Hexagonal Mg2Al3B10 from first principles

The starting structure is a calculated one, made by putting other elements into a structure from the Materials Project or the Crystallography Open Database and relaxing it with the learned potential PET-OMat.

Structure relaxed by r2SCAN in our DFT code. Relaxed separately: PBEsol (our DFT code), the machine-learned potential MACE-MPA-0 and the hybrid HSE06 (our DFT code).

Computing times, on virtual CPUs of a shared AMD EPYC server
Method | k-points | One run
r2SCAN (our DFT code) | 13×13×2 | 32 s on 1 CPU
r2SCAN (VASP) | 13×13×2 | not given
PBEsol (our DFT code) | 13×13×2 | 28 s on 1 CPU
SCAN+rVV10 (VASP) | 13×13×2 | not given
r2SCAN+D4 (our DFT code) | 13×13×2 | 21 s on 1 CPU
HSE06 (our DFT code) | 12×12×2 | 45 s on 4 CPUs
HISS (our DFT code) | 12×12×2 | 51 s on 4 CPUs
MACE-MPA-0 | n/a | under 1 s on 1 CPU
One run is the wall time to compute the 15-atom cell from scratch, at fixed geometry with those k-points, plus any analysis of its bands, orbitals and charges, which differs between methods.

HSE06 tends to make a metal's bands too wide and its moments too large, so a GGA is often nearer to measurement. The density of states is a broadened average over interpolated bands, and can be 20% or more from the value at the Fermi level itself.

The crystal is hexagonal (P6/mmm). Its primitive cell in fractional coordinates:
a, b, c = 3.022, 3.022, 16.672 Å; α, β, γ = 90°, 90°, 120°
B 0.3333 0.6667 0.5
B 0.6667 0.3333 0.5
B 0.3333 0.6667 0.0943
B 0.6667 0.3333 0.9057
B 0.6667 0.3333 0.0943
B 0.3333 0.6667 0.9057
B 0.3333 0.6667 0.3085
B 0.6667 0.3333 0.6915
B 0.6667 0.3333 0.3085
B 0.3333 0.6667 0.6915
Mg 0 0 0.2003
Mg 0 0 0.7997
Al 0 0 0
Al 0 0 0.4004
Al 0 0 0.5996

Method | Formation energy (eV/atom) | Bulk modulus (GPa) | Density of states within 0.4 eV of E_F (states/eV per atom) | Shear modulus (GPa)
r2SCAN | −0.159 | n/a | 0.09 | n/a
PBEsol | −0.147 | 179 | 0.10 | 120
MACE-MPA-0 | −0.153 | 225 | n/a | 96
HSE06 | −0.146 | 185 | 0.08 | 125

At 0 K, PBEsol finds no imaginary vibration at the zone centre.